Relaxed structures: HfTiO4

Biaxial strain was applied to HfTiO4 in the (001) plane. Positive strain is tensile. The atoms and the rest of the lattice relaxed, so that the only stress is the imposed one.

HfTiO4 (I-4m2), -0.75% biaxial strain in the (001) plane, relaxed in PBE (VASP):
{"group": "I-4m2", "cell": {"a": 3.881, "c": 10.252}, "sites": [["Hf", "2a", 0, 0, 0], ["O", "4e", 0, 0, 0.2108], ["O", "4f", 0, 0.5, 0.5553], ["Ti", "2d", 0, 0.5, 0.75]]}

HfTiO4 (I-4m2), +0.75% biaxial strain in the (001) plane, relaxed in PBE (VASP):
{"group": "I-4m2", "cell": {"a": 3.94, "c": 10.052}, "sites": [["Hf", "2a", 0, 0, 0], ["O", "4e", 0, 0, 0.2131], ["O", "4f", 0, 0.5, 0.5527], ["Ti", "2d", 0, 0.5, 0.75]]}

HfTiO4 (I-4m2), +1.5% biaxial strain in the (001) plane, relaxed in PBE (VASP):
{"group": "I-4m2", "cell": {"a": 3.969, "c": 9.961}, "sites": [["Hf", "2a", 0, 0, 0], ["O", "4e", 0, 0, 0.2142], ["O", "4f", 0, 0.5, 0.5515], ["Ti", "2d", 0, 0.5, 0.75]]}

HfTiO4 (I-4m2), +1.5% biaxial strain in the (001) plane, other dimensions held, relaxed in PBE (VASP):
{"group": "I-4m2", "cell": {"a": 3.969, "c": 10.149}, "sites": [["Hf", "2a", 0, 0, 0], ["O", "4e", 0, 0, 0.2117], ["O", "4f", 0, 0.5, 0.5534], ["Ti", "2d", 0, 0.5, 0.75]]}
